Relaxed structures: SnSiO4

In SnSiO4, every Sn atom was replaced by Ti, Ge or Hf. Each began in the structure of SnSiO4, and the atoms and the lattice relaxed within its symmetry.

TiSiO4 (P21), relaxed in PBEsol:
{"group": "P2_1", "cell": {"a": 5.588, "b": 9.111, "c": 5.589, "beta": 120.0}, "sites": [["O", "2a", 0.0146, 0.0038, 0.5067], ["O", "2a", 0.3333, 0.2407, 0.6666], ["O", "2a", 0.4891, 0.003, 0.5058], ["O", "2a", 0.49, 0.0022, 0.9811], ["Si", "2a", 0.3318, 0.0624, 0.6651], ["Ti", "2a", 0.3349, 0.4378, 0.6683]]}

HfSiO4 (Cmc21), relaxed in PBEsol:
{"group": "Cmc2_1", "cell": {"a": 5.807, "b": 10.059, "c": 9.459}, "sites": [["Hf", "4a", 0, 0.334, 0.938], ["O", "4a", 0, 0.3333, 0.7342], ["O", "4a", 0, 0.4849, 0.5045], ["O", "8b", 0.2285, 0.2563, 0.5054], ["Si", "4a", 0, 0.3327, 0.5624]]}

GeSiO4 (P21), held on the lattice of SnSiO4, relaxed in PBEsol:
{"group": "P2_1", "cell": {"a": 5.258, "b": 8.877, "c": 5.287, "beta": 118.98}, "sites": [["Ge", "2a", 0.3636, 0.0618, 0.6642], ["O", "2a", 0.0266, 0.9798, 0.5618], ["O", "2a", 0.3431, 0.2561, 0.6819], ["O", "2a", 0.3757, 0.4949, 0.998], ["O", "2a", 0.4677, 0.0202, 0.4053], ["Si", "2a", 0.306, 0.4372, 0.6773]]}
